Relaxed structures: PtCu2Al2

In PtCu2Al2, every Al atom was replaced by Co or Ga. Each began in the structure of PtCu2Al2, and the atoms and the lattice relaxed within its symmetry.

PtCu2Al2 (R3m), relaxed in PBE (VASP):
{"group": "R3m", "cell": {"a": 2.822, "c": 30.855}, "sites": [["Al", "3a", 0, 0, 0.5996], ["Al", "3a", 0, 0, 0.8009], ["Cu", "3a", 0, 0, 0.1998], ["Cu", "3a", 0, 0, 0.9975], ["Pt", "3a", 0, 0, 0.4022]]}

PtCu2Ga2 (R3m), held on the lattice of PtCu2Al2, relaxed in PBE (VASP):
{"group": "R3m", "cell": {"a": 2.822, "c": 30.854}, "sites": [["Cu", "3a", 0, 0, 0.0021], ["Cu", "3a", 0, 0, 0.7998], ["Ga", "3a", 0, 0, 0.1985], ["Ga", "3a", 0, 0, 0.4001], ["Pt", "3a", 0, 0, 0.5996]]}
